Relaxed structures: Ag3In

One point defect at a time was put into Ag3In: Ag vacancy; In-on-Ag antisite; In vacancy. The perfect cell has 32 atoms. Its lattice was held, and the atoms relaxed.

A neutral Ag vacancy in Ag3In (Pm-3m), 32-atom cell, relaxed in PBE:
{"group": "P4/mmm", "cell": {"a": 8.473, "c": 8.473}, "sites": [["Ag", "1b", 0, 0, 0.5], ["Ag", "1c", 0.5, 0.5, 0], ["Ag", "1d", 0.5, 0.5, 0.5], ["Ag", "2e", 0, 0.5, 0.5], ["Ag", "2f", 0, 0.5, 0], ["Ag", "8s", 0, 0.2482, 0.2498], ["Ag", "8t", 0.2499, 0.5, 0.2475], ["In", "4j", 0.2414, 0.2414, 0], ["In", "4k", 0.2501, 0.2501, 0.5]]}

A neutral In-on-Ag antisite in Ag3In (Pm-3m), 32-atom cell, relaxed in PBE:
{"group": "P4/mmm", "cell": {"a": 8.473, "c": 8.473}, "sites": [["Ag", "1b", 0, 0, 0.5], ["Ag", "1c", 0.5, 0.5, 0], ["Ag", "1d", 0.5, 0.5, 0.5], ["Ag", "2e", 0, 0.5, 0.5], ["Ag", "2f", 0, 0.5, 0], ["Ag", "8s", 0, 0.2525, 0.25], ["Ag", "8t", 0.2501, 0.5, 0.2527], ["In", "1a", 0, 0, 0], ["In", "4j", 0.257, 0.257, 0], ["In", "4k", 0.249, 0.249, 0.5]]}

A neutral In vacancy in Ag3In (Pm-3m), 32-atom cell, relaxed in PBE:
{"group": "Pm-3m", "cell": {"a": 8.473}, "sites": [["Ag", "12i", 0, 0.2455, 0.2455], ["Ag", "12j", 0.2491, 0.2491, 0.5], ["In", "1b", 0.5, 0.5, 0.5], ["In", "3c", 0, 0.5, 0.5], ["In", "3d", 0, 0, 0.5]]}
